Relaxed structures: Cd2Hg2SSe3

One point defect at a time was put into Cd2Hg2SSe3: Se vacancy (site 3 of 3); Cd vacancy (next to 1 S and 3 Se); Hg vacancy (next to 4 Se). The perfect cell has 32 atoms. Its lattice was held, and the atoms relaxed.

A neutral Se vacancy (site 3 of 3) in Cd2Hg2SSe3 (Pm), 32-atom cell, relaxed in r2SCAN:
31
Lattice="-7.0346 0 -7.4653 7.0363 0 -7.4668 7.0355 -8.6211 -0.0008" pbc="T T T"
Hg 6.892 -8.464 -13.657
S 2.621 -4.334 -13.595
Cd 3.613 -6.466 -12.477
Cd 3.449 -2.118 -12.52
Se 6.268 -6.466 -12.121
Se 2.655 -6.466 -9.955
Se 2.559 -2.121 -9.984
Hg -0.204 -2.066 -9.871
Hg 8.604 -6.466 -9.401
Se 6.207 -8.383 -8.818
Se 6.207 -4.549 -8.818
Se -1.015 -4.342 -8.715
Cd 3.54 -4.253 -8.703
Cd -3.496 -0.058 -8.702
Cd 3.379 -0.091 -8.529
S 2.567 -4.275 -6.307
Hg 7.006 -4.263 -6.335
S -4.469 -0.036 -6.306
Hg -0.03 -0.048 -6.334
Hg -0.144 -4.468 -6.19
S 9.655 -8.598 -6.129
Cd 3.574 -6.466 -5.654
Cd 3.448 -2.193 -5.054
Se 6.102 -6.466 -5.019
Se -0.919 -2.159 -5.005
Se 6.116 -2.151 -5.006
Hg 7.065 -6.466 -2.518
Se 2.559 -2.189 -2.518
Hg -0.205 -2.245 -2.405
Se 6.019 -8.589 -1.249
Cd 3.379 -4.22 -1.063

A neutral Se vacancy (site 3 of 3) in Cd2Hg2SSe3 (Pm), 32-atom cell, relaxed in PBEsol:
31
Lattice="-6.9761 0 -7.4042 6.9781 0 -7.406 6.9771 -8.546 -0.0009" pbc="T T T"
Hg 6.845 -8.384 -13.549
S 2.606 -4.295 -13.478
Cd 3.591 -6.409 -12.374
Cd 3.426 -2.094 -12.427
Se 6.226 -6.409 -11.995
Se 2.623 -6.409 -9.879
Se 2.556 -2.088 -9.903
Hg -0.164 -2.064 -9.816
Hg 8.394 -6.409 -9.21
Se 6.176 -8.313 -8.749
Se 6.176 -4.506 -8.749
Se -1.029 -4.291 -8.638
Cd 3.513 -4.22 -8.641
Cd -3.464 -0.053 -8.64
Cd 10.282 -8.545 -8.49
S 2.54 -4.237 -6.269
Hg 6.977 -4.24 -6.266
S -4.437 -0.036 -6.269
Hg 0 -0.033 -6.265
S 9.583 -8.524 -6.074
Hg -0.134 -4.435 -6.143
Cd 3.567 -6.409 -5.647
Se 6.065 -6.409 -4.969
Cd 3.425 -2.179 -5.022
Se -0.905 -2.141 -4.974
Se 6.072 -2.132 -4.975
Hg 6.979 -6.409 -2.452
Se 2.555 -2.185 -2.498
Hg -0.165 -2.209 -2.411
Se 5.948 -8.528 -1.233
Cd 3.304 -4.274 -1.084

A neutral Cd vacancy (next to 1 S and 3 Se) in Cd2Hg2SSe3 (Pm), 32-atom cell, relaxed in r2SCAN:
31
Lattice="-7.0346 0 -7.4653 7.0363 0 -7.4668 7.0355 -8.6211 -0.0008" pbc="T T T"
Hg 0.086 0 -13.849
S 2.664 -4.325 -13.686
Cd 3.431 -6.523 -12.527
Cd 3.417 -2.182 -12.456
Se 6.152 -6.493 -12.442
Se 2.63 -6.455 -9.951
Hg 7.226 -6.476 -9.954
Hg 0.19 -2.145 -9.953
Se 9.812 -6.632 -9.904
Se 2.777 -1.989 -9.903
Se -0.894 -4.297 -8.721
Se 6.142 -4.325 -8.722
Cd 3.431 -4.232 -8.687
Se -0.89 0 -8.686
Se 5.857 0 -8.683
Cd -3.56 0 -8.634
S 2.731 0 -6.27
Hg 0.062 -4.327 -6.211
S 2.663 -4.296 -6.22
Hg 7.097 -4.294 -6.212
S -4.382 0 -6.211
Hg 0.254 0 -6.229
Cd 3.43 -2.098 -5.061
Se 6.136 -6.487 -5.011
Cd 3.416 -6.439 -4.99
Se -0.899 -2.134 -5.011
Se 6.151 -2.128 -4.976
Se 2.629 -2.166 -2.485
Hg 6.982 -6.593 -2.441
Hg -0.053 -2.029 -2.441
Cd 3.43 -4.39 -1.221

A neutral Cd vacancy (next to 1 S and 3 Se) in Cd2Hg2SSe3 (Pm), 32-atom cell, relaxed in PBEsol:
31
Lattice="-6.9761 0 -7.4042 6.9781 0 -7.406 6.9771 -8.546 -0.0009" pbc="T T T"
Hg 0.075 0 -13.736
S 2.645 -4.29 -13.576
Cd 3.403 -6.472 -12.423
Cd 3.386 -2.163 -12.351
Se 6.104 -6.434 -12.341
Se 2.605 -6.4 -9.87
Hg 7.166 -6.421 -9.876
Hg 0.189 -2.125 -9.875
Se 9.744 -6.604 -9.812
Se 2.767 -1.942 -9.811
Se -0.884 -4.256 -8.651
Se 6.093 -4.29 -8.652
Cd 3.402 -4.189 -8.623
Cd -3.524 0 -8.561
Se -0.874 0 -8.611
Se 5.778 0 -8.613
Hg 0.071 -4.287 -6.165
S 2.644 -4.256 -6.171
Hg 7.048 -4.259 -6.166
S -4.352 0 -6.161
Hg 0.246 0 -6.165
S 2.714 0 -6.241
Se 6.085 -6.43 -4.969
Se -0.892 -2.116 -4.968
Cd 3.402 -2.074 -5.018
Cd 3.385 -6.383 -4.946
Se 6.103 -2.111 -4.936
Se 2.604 -2.146 -2.465
Hg 6.918 -6.535 -2.419
Hg -0.059 -2.011 -2.418
Cd 3.401 -4.357 -1.218

A neutral Hg vacancy (next to 4 Se) in Cd2Hg2SSe3 (Pm), 32-atom cell, relaxed in r2SCAN:
31
Lattice="-7.0346 0 -7.4653 7.0363 0 -7.4668 7.0355 -8.6211 -0.0008" pbc="T T T"
Hg 0.064 -0.002 -13.836
S 2.67 -4.325 -13.68
Se 6.154 -6.466 -12.474
Cd 3.462 -2.163 -12.515
Cd 3.445 -6.466 -12.401
Se 2.468 -6.466 -9.958
Hg 7.073 -6.466 -9.973
Se 9.722 -6.466 -9.969
Se 2.66 -2.145 -9.951
Hg -0.057 -2.252 -9.883
Se -0.821 -4.525 -8.827
Cd 3.437 -8.543 -8.694
Cd 3.437 -4.389 -8.694
Se 6.143 -4.309 -8.669
Se -0.892 -0.002 -8.668
Cd 3.568 -0.004 -8.623
Hg 0.063 -4.309 -6.37
S 2.676 -8.618 -6.222
S 9.705 -8.607 -6.215
S 2.676 -4.314 -6.222
Hg 7.085 -8.498 -6.137
Hg 7.085 -4.433 -6.137
Cd 3.545 -6.466 -5.073
Se -0.865 -2.176 -5.01
Cd 3.461 -2.148 -5.049
Se 6.171 -2.134 -5.011
Se 6.199 -6.466 -4.748
Se 2.659 -2.166 -2.485
Hg -0.057 -2.059 -2.417
Se 6.214 -8.407 -1.362
Cd 3.567 -4.307 -1.157

A neutral Hg vacancy (next to 4 Se) in Cd2Hg2SSe3 (Pm), 32-atom cell, relaxed in PBEsol:
31
Lattice="-6.9761 0 -7.4042 6.9781 0 -7.406 6.9771 -8.546 -0.0009" pbc="T T T"
Hg 7.039 -8.539 -13.724
S 2.647 -4.289 -13.569
Se 6.099 -6.409 -12.366
Cd 3.433 -2.143 -12.416
Cd 3.412 -6.409 -12.292
Se 2.399 -6.409 -9.878
Hg 7.011 -6.409 -9.88
Se 9.643 -6.409 -9.89
Se 2.637 -2.125 -9.868
Hg -0.058 -2.234 -9.806
Se -0.799 -4.515 -8.772
Cd 3.405 -8.46 -8.627
Cd 3.405 -4.359 -8.627
Se 6.089 -4.268 -8.595
Se -0.889 -0.005 -8.594
Cd 3.553 -0.001 -8.551
Hg 0.061 -4.28 -6.318
S 2.651 -8.539 -6.174
S 9.623 -8.53 -6.165
S 2.651 -4.28 -6.174
Hg 7.027 -8.425 -6.087
Hg 7.027 -4.393 -6.087
Cd 3.532 -6.409 -5.033
Se -0.857 -2.16 -4.972
Cd 3.432 -2.13 -5.011
Se 6.12 -2.113 -4.973
Se 6.162 -6.409 -4.677
Se 2.636 -2.148 -2.463
Hg -0.059 -2.039 -2.401
Se 6.177 -8.304 -1.368
Cd 3.552 -4.272 -1.146
